Crystal record: Nb2V3Fe (P63/mmc)

The starting structure is a calculated one from the Open Quantum Materials Database.

Method
r2SCAN: meta-GGA DFT (our DFT code), gave the structure
HSE06: hybrid DFT (our DFT code), at the r2SCAN geometry
PBEsol: plane-wave DFT (our DFT code), relaxed for itself
PET-OMat-S: machine-learned potential, relaxed for itself

Computing times, on virtual CPUs of a shared AMD EPYC server
Method | k-points | One run
r2SCAN (our DFT code) | 8×8×4 | 60 s on 1 CPU
r2SCAN (VASP) | 8×8×4 | not given
PBEsol (our DFT code) | 8×8×4 | 40 s on 1 CPU
OFR2 (VASP) | 8×8×4 | not given
r2SCAN+rVV10 (our DFT code) | 8×8×4 | 41 s on 1 CPU
HSE06 (our DFT code) | 8×8×4 | 63 s on 8 CPUs
PET-OMat-S | n/a | under 1 s on 1 CPU
One run is the wall time to compute the 12-atom cell from scratch, at fixed geometry with those k-points, plus any analysis of its bands, orbitals and charges, which differs between methods.

The properties listed below are for a state with no moment on Fe. HSE06 tends to make a metal's bands too wide and its moments too large, so a GGA is often nearer to measurement. The density of states is a broadened average over interpolated bands, and can be 20% or more from the value at the Fermi level itself.

Structure
data_Nb2V3Fe
_symmetry_space_group_name_H-M 'P63/mmc'
_symmetry_Int_Tables_number 194
_cell_length_a 5.005
_cell_length_b 5.005
_cell_length_c 8.006
_cell_angle_alpha 90
_cell_angle_beta 90
_cell_angle_gamma 120
loop_
_atom_site_label
_atom_site_fract_x
_atom_site_fract_y
_atom_site_fract_z
V1 0.3342 0.1671 0.25
Fe1 0 0 0
Nb1 0.3333 0.6667 0.0572

Properties
Formation energy (eV/atom): r2SCAN gives −0.055, PBEsol gives −0.139, PET-OMat-S gives −0.137
Volume per atom (Å³): r2SCAN gives 14.47, PBEsol gives 14.15, PET-OMat-S gives 14.74
Bulk modulus (GPa): PBEsol gives 217, PET-OMat-S gives 185
Density of states within 0.4 eV of E_F (states/eV per atom): r2SCAN gives 0.94, HSE06 gives 0.64, PBEsol gives 1.03
Shear modulus (GPa): PBEsol gives 72, PET-OMat-S gives 70
Debye temperature from elasticity (K): PBEsol gives 424, PET-OMat-S gives 420
Highest phonon at Γ (cm⁻¹): PBEsol gives 406, PET-OMat-S gives 383

It has no band gap in r2SCAN, and the states at the Fermi level are mainly V d and Fe d. It has none in HSE06 either.

Stability
At 0 K, PBEsol finds no imaginary vibration at the zone centre.